Rb2NaSbI6 (P4/mmm)

Rb2NaSbI6 was derived from Cs2AgBiI6 (P4/mmm; itself made from CsSnI3 by substitution) by replacing Bi by Sb, then replacing Cs by Rb, then replacing Ag by Na.

PBEsol: plane-wave DFT (GPAW), gave the structure
MACE-MPA-0: machine-learned potential, relaxed for itself

Computing times, on virtual CPUs of a shared server
Method | k-points | One run
PBEsol (GPAW) | 6×6×3 | 4 min on 2 CPUs
MACE-MPA-0 | n/a | under 1 s on 1 CPU
One run is the wall time to compute the 10-atom cell from scratch, at fixed geometry with those k-points, plus any analysis of its bands, orbitals and charges, which differs between methods.

A machine-learned potential finds that this structure, once disturbed, distorts and gains at least 24 meV per atom. Spin-orbit coupling is left out of the properties listed below, though the crystal holds I. The formation energy's elemental references include the I2 molecule.

Property | PBEsol | MACE-MPA-0
Band gap (eV) | 0.08 | n/a
Formation energy (eV/atom) | −1.120 | −1.097
Volume per atom (Å³) | 44.73 | 47.16

The PBEsol gap is so narrow that the bands may be crossed or inverted.

At 0 K, MACE-MPA-0 finds it unstable, with imaginary vibration at the zone centre (down to 56i cm⁻¹).

The crystal is tetragonal (P4/mmm). Its primitive cell in JSON:
{"lattice_angstrom": [[0.0, 0.0, 6.0051], [-6.0051, 0.0, 0.0], [0.0, -12.4031, 0.0]], "species": ["Na", "I", "I", "I", "I", "I", "I", "Rb", "Rb", "Sb"], "fractional": [[0.0, 0.0, 0.0], [0.0, 0.0, 0.2623], [0.0, 0.5, 0.0], [0.5, 0.0, 0.0], [0.0, 0.0, 0.7377], [0.0, 0.5, 0.5], [0.5, 0.0, 0.5], [0.5, 0.5, 0.1828], [0.5, 0.5, 0.8172], [0.0, 0.0, 0.5]]}

Na has 6 I at 3.00 to 3.25 Å; Sb has 6 I at 2.95 to 3.00 Å.